Monoclinic FeNiW2O8 from first principles

The starting structure is that of NiMoO4 (C2/m), with the Ni on one of its sites replaced by Fe, and Mo replaced by W.

VASP relaxed the atoms and the lattice in PBE+U, with PBE PAW potentials (O, Fe_pv, Ni_pv, W_sv), a 520 eV cutoff, Gaussian smearing of 0.05 eV, U = 5.3 eV on Fe d, U = 6.2 eV on Ni d, U = 6.2 eV on W d and 4×4×3 k-points along the computed cell's own vectors. r2SCAN was run once at that geometry, with no U, from the same starting spins. The spins are collinear and spin–orbit coupling is left out, so no moment has an orbital part. An atom's moment is the part within a sphere round it, so the atoms' moments needn't add up to the cell's. In a test, such moments on V to Ni lay typically 0.2 to 0.4 μB from measured ordered moments. In a test, a search of spin orders like the one below ended with antiparallel spins for three in four known antiferromagnets, and with parallel ones for seven in eight ferromagnets.

Computing times, on virtual CPUs of a shared server
Method | k-points | Work | Runs | Total CPU time
PBE+U (VASP) | 4×4×3 | 1 cell of 24 atoms, relaxed | 7 | 12 h
r2SCAN (VASP) | 4×4×3 | 1 cell of 24 atoms, fixed geometry | 1 | 2.5 h
A total includes any relaxation, mostly from another method's geometry, and further runs for band edges, spin states, other properties or references, whose cells and meshes can differ.

The PBE+U formation energy is against the pure elements, each relaxed by the same method but with no U on Fe, Ni or W. It includes the fitted corrections of Wang et al. (2021) that the Materials Project uses: −0.687 eV for each O, −2.256 eV for each Fe, −2.541 eV for each Ni and −4.438 eV for each W. In a test on known compounds, such values lay typically 0.05 eV per atom from measured enthalpies, and over 0.18 in one case of ten. It doesn't show whether the crystal is stable against other compounds.

Net spin moment of the 24-atom cell: PBE+U gives 12.00 μB, r2SCAN gives 12.00 μB
Formation energy: PBE+U gives −1.939 eV/atom
Volume: PBE+U gives 13.31 Å³ per atom

In PBE+U the state given has parallel spins, and a gap at the computed k-points. Its spins started with sizes of 5 μB on Fe, 3 μB on Ni and 0.6 μB on W. The crystal was first relaxed from a start with parallel spins, and two other patterns of signs were then tried at that geometry. The first state is the one given. The nearest other had antiparallel spins that cancel, and lay 14 meV per atom of Fe or Ni above it. An order that wasn't tried may lie lower. The relaxation kept the symmetry of the atoms and their starting spins. Any distortions of under 0.02 Å were then averaged out.

The crystal is monoclinic, C2/m (No. 12), with a = 9.898 Å, b = 8.904 Å, c = 7.973 Å, β = 114.6°. These and the sites are of the conventional cell, and the computed one has 24 atoms.

Element | Site | Position | Spin moment in PBE+U (μB) | Spin moment in r2SCAN (μB)
O | 8j | 0.0097, 0.3503, 0.2431 | 0.03 | 0.07
O | 8j | 0.1542, 0.1688, 0.0710 | 0.01 | 0.06
O | 8j | 0.1645, 0.1560, 0.5819 | 0.02 | 0.04
O | 4i | 0.3499, 0, 0.4389 | 0.06 | 0.11
O | 4i | 0.6460, 0, 0.0850 | 0.02 | 0.04
Fe | 4i | 0.3041, 0, 0.1558 | 3.75 | 3.74
Ni | 4h | 0, 0.3078, 1/2 | 1.81 | 1.69
W | 4i | 0.2894, 0, 0.6372 | 0.06 | 0.03
W | 4g | 0, 0.2942, 0 | 0.07 | −0.05